Relaxed structures: In4Co4BiSb3

A uniaxial stress strained In4Co4BiSb3 along [110]. Positive strain is tensile. The atoms and the rest of the lattice relaxed, so that the only stress is the imposed one.

In4Co4BiSb3 (P-43m), relaxed in r2SCAN+SOC:
{"group": "P-43m", "cell": {"a": 6.193}, "sites": [["Bi", "1a", 0, 0, 0], ["Co", "4e", 0.2567, 0.2567, 0.7433], ["In", "1b", 0.5, 0.5, 0.5], ["In", "3d", 0, 0, 0.5], ["Sb", "3c", 0, 0.5, 0.5]]}

In4Co4BiSb3 (P-43m), -1% uniaxial strain along [110], relaxed in r2SCAN:
{"group": "Cmm2", "cell": {"a": 8.669, "b": 8.797, "c": 6.206}, "sites": [["Bi", "2b", 0, 0.5, 0.251], ["Co", "4d", 0.2436, 0, 0.994], ["Co", "4e", 0, 0.2435, 0.5068], ["In", "2a", 0, 0, 0.748], ["In", "2b", 0, 0.5, 0.7492], ["In", "4c", 0.25, 0.25, 0.2488], ["Sb", "2a", 0, 0, 0.2506], ["Sb", "4c", 0.25, 0.25, 0.751]]}

In4Co4BiSb3 (P-43m), -1% uniaxial strain along [110], relaxed in PBEsol:
{"group": "Cmm2", "cell": {"a": 8.621, "b": 8.748, "c": 6.172}, "sites": [["Bi", "2b", 0, 0.5, 0.2509], ["Co", "4d", 0.2434, 0, 0.9939], ["Co", "4e", 0, 0.2434, 0.507], ["In", "2a", 0, 0, 0.748], ["In", "2b", 0, 0.5, 0.7492], ["In", "4c", 0.25, 0.25, 0.2489], ["Sb", "2a", 0, 0, 0.2506], ["Sb", "4c", 0.25, 0.25, 0.751]]}

In4Co4BiSb3 (P-43m), -1% uniaxial strain along [110], relaxed in r2SCAN+SOC:
{"group": "Cmm2", "cell": {"a": 8.67, "b": 8.799, "c": 6.207}, "sites": [["Bi", "2b", 0, 0.5, 0.251], ["Co", "4d", 0.2434, 0, 0.9938], ["Co", "4e", 0, 0.2432, 0.5071], ["In", "2a", 0, 0, 0.7481], ["In", "2b", 0, 0.5, 0.7491], ["In", "4c", 0.25, 0.25, 0.2487], ["Sb", "2a", 0, 0, 0.2506], ["Sb", "4c", 0.25, 0.25, 0.751]]}

In4Co4BiSb3 (P-43m), +1% uniaxial strain along [110], relaxed in r2SCAN:
{"group": "Cmm2", "cell": {"a": 8.717, "b": 8.844, "c": 6.18}, "sites": [["Bi", "2a", 0, 0, 0.7509], ["Co", "4d", 0.2435, 0.5, 0.4938], ["Co", "4e", 0, 0.2567, 0.007], ["In", "2a", 0, 0, 0.2492], ["In", "2b", 0, 0.5, 0.2482], ["In", "4c", 0.25, 0.25, 0.7489], ["Sb", "2b", 0, 0.5, 0.7505], ["Sb", "4c", 0.25, 0.25, 0.2509]]}

In4Co4BiSb3 (P-43m), +1% uniaxial strain along [110], relaxed in PBEsol:
{"group": "Cmm2", "cell": {"a": 8.669, "b": 8.795, "c": 6.146}, "sites": [["Bi", "2a", 0, 0, 0.7508], ["Co", "4d", 0.2434, 0.5, 0.4937], ["Co", "4e", 0, 0.2567, 0.0071], ["In", "2a", 0, 0, 0.2492], ["In", "2b", 0, 0.5, 0.2481], ["In", "4c", 0.25, 0.25, 0.749], ["Sb", "2b", 0, 0.5, 0.7504], ["Sb", "4c", 0.25, 0.25, 0.2509]]}

In4Co4BiSb3 (P-43m), +1% uniaxial strain along [110], relaxed in r2SCAN+SOC:
{"group": "Cmm2", "cell": {"a": 8.716, "b": 8.845, "c": 6.181}, "sites": [["Bi", "2a", 0, 0, 0.7508], ["Co", "4d", 0.2433, 0.5, 0.4936], ["Co", "4e", 0, 0.257, 0.0072], ["In", "2a", 0, 0, 0.2491], ["In", "2b", 0, 0.5, 0.2482], ["In", "4c", 0.25, 0.25, 0.7488], ["Sb", "2b", 0, 0.5, 0.7505], ["Sb", "4c", 0.25, 0.25, 0.2509]]}

In4Co4BiSb3 (P-43m), +2% uniaxial strain along [110], relaxed in r2SCAN:
{"group": "Cmm2", "cell": {"a": 8.677, "b": 8.932, "c": 6.17}, "sites": [["Bi", "2a", 0, 0, 0.7516], ["Co", "4d", 0.2436, 0.5, 0.4942], ["Co", "4e", 0, 0.2569, 0.0075], ["In", "2a", 0, 0, 0.2484], ["In", "2b", 0, 0.5, 0.2464], ["In", "4c", 0.25, 0.25, 0.7479], ["Sb", "2b", 0, 0.5, 0.751], ["Sb", "4c", 0.25, 0.25, 0.2518]]}

In4Co4BiSb3 (P-43m), +2% uniaxial strain along [110], relaxed in PBEsol:
{"group": "Cmm2", "cell": {"a": 8.629, "b": 8.883, "c": 6.137}, "sites": [["Bi", "2a", 0, 0, 0.7515], ["Co", "4d", 0.2434, 0.5, 0.4941], ["Co", "4e", 0, 0.2569, 0.0077], ["In", "2a", 0, 0, 0.2485], ["In", "2b", 0, 0.5, 0.2464], ["In", "4c", 0.25, 0.25, 0.748], ["Sb", "2b", 0, 0.5, 0.7508], ["Sb", "4c", 0.25, 0.25, 0.2517]]}

In4Co4BiSb3 (P-43m), +2% uniaxial strain along [110], relaxed in r2SCAN+SOC:
{"group": "Cmm2", "cell": {"a": 8.675, "b": 8.933, "c": 6.171}, "sites": [["Bi", "2a", 0, 0, 0.7516], ["Co", "4d", 0.2434, 0.5, 0.494], ["Co", "4e", 0, 0.2573, 0.0078], ["In", "2a", 0, 0, 0.2483], ["In", "2b", 0, 0.5, 0.2466], ["In", "4c", 0.25, 0.25, 0.7477], ["Sb", "2b", 0, 0.5, 0.751], ["Sb", "4c", 0.25, 0.25, 0.2518]]}

In4Co4BiSb3 (P-43m), +2% uniaxial strain along [110], relaxed in HSE06:
{"group": "Cmm2", "cell": {"a": 8.574, "b": 8.875, "c": 6.152}, "sites": [["Bi", "2a", 0, 0, 0.7527], ["Co", "4d", 0.2442, 0.5, 0.4947], ["Co", "4e", 0, 0.2563, 0.0067], ["In", "2a", 0, 0, 0.2475], ["In", "2b", 0, 0.5, 0.2452], ["In", "4c", 0.25, 0.25, 0.7468], ["Sb", "2b", 0, 0.5, 0.7519], ["Sb", "4c", 0.25, 0.25, 0.2532]]}

In4Co4BiSb3 (P-43m), +2% uniaxial strain along [110], other dimensions held, relaxed in r2SCAN:
{"group": "Cmm2", "cell": {"a": 8.757, "b": 8.932, "c": 6.192}, "sites": [["Bi", "2a", 0, 0, 0.751], ["Co", "4d", 0.2433, 0.5, 0.4937], ["Co", "4e", 0, 0.2571, 0.0075], ["In", "2a", 0, 0, 0.2489], ["In", "2b", 0, 0.5, 0.2476], ["In", "4c", 0.25, 0.25, 0.7486], ["Sb", "2b", 0, 0.5, 0.7506], ["Sb", "4c", 0.25, 0.25, 0.2511]]}

In4Co4BiSb3 (P-43m), +2% uniaxial strain along [110], other dimensions held, relaxed in PBEsol:
{"group": "Cmm2", "cell": {"a": 8.708, "b": 8.883, "c": 6.158}, "sites": [["Bi", "2a", 0, 0, 0.7509], ["Co", "4d", 0.2432, 0.5, 0.4936], ["Co", "4e", 0, 0.2571, 0.0077], ["In", "2a", 0, 0, 0.249], ["In", "2b", 0, 0.5, 0.2476], ["In", "4c", 0.25, 0.25, 0.7487], ["Sb", "2b", 0, 0.5, 0.7505], ["Sb", "4c", 0.25, 0.25, 0.2511]]}

In4Co4BiSb3 (P-43m), +2% uniaxial strain along [110], other dimensions held, relaxed in r2SCAN+SOC:
{"group": "Cmm2", "cell": {"a": 8.758, "b": 8.933, "c": 6.193}, "sites": [["Bi", "2a", 0, 0, 0.751], ["Co", "4d", 0.2431, 0.5, 0.4935], ["Co", "4e", 0, 0.2574, 0.0078], ["In", "2a", 0, 0, 0.2489], ["In", "2b", 0, 0.5, 0.2478], ["In", "4c", 0.25, 0.25, 0.7485], ["Sb", "2b", 0, 0.5, 0.7506], ["Sb", "4c", 0.25, 0.25, 0.2511]]}
